Computed properties of Ge11Si (Cm)

The starting structure is that of Ge (Fd-3m), with 1/12 of the Ge replaced by Si in one ordered arrangement.

How was it computed?
We optimised the atoms and lattice with plane-wave PBE, keeping the symmetry. We then ran the hybrid HSE06 on the result. For comparison we relaxed it with the machine-learned potential PET-OMat-S and r2SCAN.

Computing times, on virtual CPUs of a shared Intel Xeon (Granite Rapids) server
Method | k-points | One run
PBE | 6×4×3 | 5.3 min on 1 CPU
r2SCAN | 6×4×3 | 2.2 min on 1 CPU
HSE06 | 4×2×2 | 3.8 min on 4 CPUs
PET-OMat-S | n/a | under 1 s on 1 CPU
One run is the wall time to compute the 12-atom cell from scratch, at fixed geometry with those k-points, plus any analysis of its bands, orbitals and charges, which differs between methods.

What does the calculation predict?
Property | Method and value
Band gap (eV) | PBE gives 0.00, HSE06 gives 0.59, r2SCAN gives 0.49
Formation energy (eV/atom) | PBE gives 0.010, PET-OMat-S gives 0.006, r2SCAN gives 0.007
Volume per atom (Å³) | PBE gives 23.57, PET-OMat-S gives 23.60, r2SCAN gives 22.56
Bulk modulus (GPa) | PET-OMat-S gives 58
Harmonic-mean hole mass (m_e) | r2SCAN gives 0.07
Highest TO phonon at Γ (cm⁻¹) | PBE gives 364, PET-OMat-S gives 367

It has no band gap in PBE.

What is known of its stability?
At 0 K, PBE finds no imaginary vibration at the zone centre.

Where are the atoms?
Monoclinic, Cm (No. 8), with a = 21.053 Å, b = 4.060 Å, c = 7.015 Å, β = 109.4°
Si 2a (1/3, 0, 0.000)
Ge 2a (0.9996, 0, 0.001), 2a (0.5413, 0, 0.874), 2a (0.6671, 0, 0.999), 2a (0.2106, 0, 0.878), 2a (0.8736, 0, 0.879), 2a (0.4995, 0, 0.498), 2a (0.0421, 0, 0.376), 2a (0.1673, 0, 0.501), 2a (0.7083, 0, 0.375), 2a (0.8333, 0, 0.500), 2a (0.3741, 0, 0.369)

Si has 4 Ge at 2.44 to 2.46 Å.